Crystal record: Mg2FeAs2O8 (P21/c)

The starting structure is that of Mg2MnP2O8 (P21/c), with Mn replaced by Fe, and P replaced by As.

Method
VASP relaxed the atoms and the lattice in PBE+U, with PBE PAW potentials (O, Mg, Fe_pv, As), a 520 eV cutoff, Gaussian smearing of 0.05 eV, U = 5.3 eV on Fe d and 5×3×3 k-points along the computed cell's own vectors. r2SCAN was run once at that geometry, with no U, from the same starting spins. The spins are collinear and spin–orbit coupling is left out, so no moment has an orbital part. An atom's moment is the part within a sphere round it, so the atoms' moments needn't add up to the cell's. In a test, such moments on V to Ni lay typically 0.2 to 0.4 μB from measured ordered moments. In a test, a search of spin orders like the one below ended with antiparallel spins for three in four known antiferromagnets, and with parallel ones for seven in eight ferromagnets.

Computing times, on virtual CPUs of a shared server
Method | k-points | Work | Runs | Total CPU time
PBE+U (VASP) | 5×3×3 | 1 cell of 26 atoms, relaxed | 5 | 11 h
r2SCAN (VASP) | 5×3×3 | 1 cell of 26 atoms, fixed geometry | 1 | 1.8 h
A total includes any relaxation, mostly from another method's geometry, and further runs for band edges, spin states, other properties or references, whose cells and meshes can differ.

The PBE+U formation energy is against the pure elements, each relaxed by the same method but with no U on Fe. It includes the fitted corrections of Wang et al. (2021) that the Materials Project uses: −0.687 eV for each O and −2.256 eV for each Fe. In a test on known compounds, such values lay typically 0.05 eV per atom from measured enthalpies, and over 0.18 in one case of ten. It doesn't show whether the crystal is stable against other compounds.

Structure
The crystal is monoclinic, P21/c (No. 14), with a = 5.388 Å, b = 8.528 Å, c = 9.210 Å, β = 120.2°. These and the sites are of the conventional cell, and the computed one has 26 atoms.

Element | Site | Position | Spin moment in PBE+U (μB) | Spin moment in r2SCAN (μB)
O | 4e | 0.2696, 0.1553, 0.4579 | 0.02 | 0.03
O | 4e | 0.2924, 0.6999, 0.1246 | 0.02 | 0.03
O | 4e | 0.1683, 0.3765, 0.2397 | 0.02 | 0.04
O | 4e | 0.1915, 0.0664, 0.1381 | 0.00 | 0.00
Mg | 4e | 0.0010, 0.8580, 0.1029 | 0.00 | 0.00
Fe | 2c | 0, 0, 1/2 | 3.77 | 3.68
As | 4e | 0.3458, 0.1976, 0.3015 | 0.01 | 0.01

Results
Net spin moment of the 26-atom cell: PBE+U gives 8.00 μB, r2SCAN gives 8.00 μB
Formation energy: PBE+U gives −2.212 eV/atom
Volume: PBE+U gives 14.07 Å³ per atom

In PBE+U the state given has parallel spins, and a gap at the computed k-points. Its spins started with sizes of 5 μB on Fe. The crystal was first relaxed from a start with parallel spins, and one other pattern of signs was then tried at that geometry. The first state is the one given. The other had antiparallel spins that cancel, and lay within 1 meV per atom of Fe of it, above or below. So small a difference leaves the true order open. The relaxation kept the symmetry of the atoms and their starting spins. Any distortions of under 0.02 Å were then averaged out.